Relaxed structures: Ti3Co20B6

One point defect at a time was put into Ti3Co20B6: B-on-Co antisite (14-fold site); Ti interstitial; Co interstitial. The perfect cell has 29 atoms. Its lattice was held, and the atoms relaxed.

A neutral B-on-Co antisite (14-fold site) in Ti3Co20B6 (Fm-3m), 29-atom cell, spin-polarized, relaxed in PBE (Quantum ESPRESSO):
{"group": "Imm2", "cell": {"a": 7.415, "b": 10.487, "c": 7.415}, "sites": [["B", "2a", 0, 0, 0.3636], ["B", "4c", 0.2315, 0.5, 0.226], ["B", "4c", 0.24, 0.5, 0.7706], ["B", "4d", 0, 0.272, 0.9997], ["Co", "2a", 0, 0, 0.6423], ["Co", "4c", 0.1583, 0.5, 0.4993], ["Co", "4d", 0, 0.3835, 0.7649], ["Co", "4d", 0, 0.3837, 0.2325], ["Co", "8e", 0.1699, 0.1702, 0.828], ["Co", "8e", 0.17, 0.1715, 0.1743], ["Co", "8e", 0.2367, 0.3828, 0.9969], ["Ti", "2a", 0, 0, 0.0107], ["Ti", "4d", 0, 0.2509, 0.5003]]}

A neutral Ti interstitial in Ti3Co20B6 (Fm-3m), 29-atom cell, spin-polarized, relaxed in PBE (Quantum ESPRESSO):
{"group": "Fm-3m", "cell": {"a": 10.487}, "sites": [["B", "24e", 0, 0, 0.2684], ["Co", "32f", 0.124, 0.124, 0.376], ["Co", "48h", 0, 0.1708, 0.1708], ["Ti", "4a", 0, 0, 0], ["Ti", "4b", 0, 0, 0.5], ["Ti", "8c", 0.25, 0.25, 0.25]]}

A neutral Co interstitial in Ti3Co20B6 (Fm-3m), 29-atom cell, spin-polarized, relaxed in PBE (Quantum ESPRESSO):
{"group": "Fm-3m", "cell": {"a": 10.487}, "sites": [["B", "24e", 0, 0, 0.2719], ["Co", "4b", 0, 0, 0.5], ["Co", "32f", 0.1233, 0.1233, 0.3767], ["Co", "48h", 0, 0.1704, 0.1704], ["Ti", "4a", 0, 0, 0], ["Ti", "8c", 0.25, 0.25, 0.25]]}
